Relaxed structures: HfTa2Mo2C5

One point defect at a time was put into HfTa2Mo2C5: Ta vacancy; C interstitial. The perfect cell has 30 atoms. Its lattice was held, and the atoms relaxed.

A neutral Ta vacancy in HfTa2Mo2C5 (C2/m), 30-atom cell, relaxed in PBE:
29
Lattice="5.275 -4.7133 0.0064 5.275 4.7133 0.0064 -3.828 0 6.7245" pbc="T T T"
C 5.246 -1.611 0.018
C 5.246 1.611 0.018
Ta 3.963 0 0.606
Ta 3.758 -3.187 0.668
Ta 3.758 3.187 0.668
C 2.395 -1.573 1.303
C 7.639 0 1.345
C 2.395 1.573 1.303
Mo 0.945 0 2.024
Mo 6.271 -1.51 2.074
Mo 6.271 1.51 2.074
C 4.837 -3.159 2.686
C 4.836 0 2.684
C 4.837 3.159 2.686
Hf 3.366 -1.542 3.393
Hf -1.923 0 3.424
Hf 3.366 1.542 3.393
C 1.902 0 4.026
C 1.89 -3.128 4.059
C 1.89 3.128 4.059
Mo 0.553 -1.484 4.616
Mo 0.553 1.484 4.616
Mo 5.686 0 4.732
C 4.37 -1.585 5.413
C -0.917 0 5.426
C 4.37 1.585 5.413
Ta 2.848 -3.046 6.078
Ta 2.848 3.046 6.078
C 6.7 0 6.722

A neutral C interstitial in HfTa2Mo2C5 (C2/m), 30-atom cell, relaxed in PBE:
31
Lattice="5.275 -4.7133 0.0064 5.275 4.7133 0.0064 -3.828 0 6.7245" pbc="T T T"
C 5.208 -1.613 0.037
C 5.208 1.613 0.037
Ta 3.888 -3.122 0.685
Ta 3.775 0 0.653
Ta 3.888 3.122 0.685
C 2.385 -1.583 1.277
C 2.385 1.583 1.277
C 7.648 0 1.353
Mo 0.96 0 1.905
Mo 6.234 -1.667 2.125
Mo 6.234 1.667 2.125
C 4.926 0 2.536
C 4.823 -3.131 2.679
C 4.823 3.131 2.679
Hf 3.335 -1.505 3.349
Hf -1.819 0 3.322
Hf 3.335 1.505 3.349
C 1.968 -3.084 4.027
C 1.686 0 3.99
C 1.968 3.084 4.027
Mo 6.051 0 4.391
Mo 0.454 -1.567 4.635
Mo 0.454 1.567 4.635
C 4.109 0 4.909
C -0.968 0 5.413
C 4.286 -1.363 5.457
C 4.286 1.363 5.457
Ta 2.863 -3.135 6.048
Ta 2.863 3.135 6.048
Ta 2.652 0 6.376
C 6.66 0 6.624
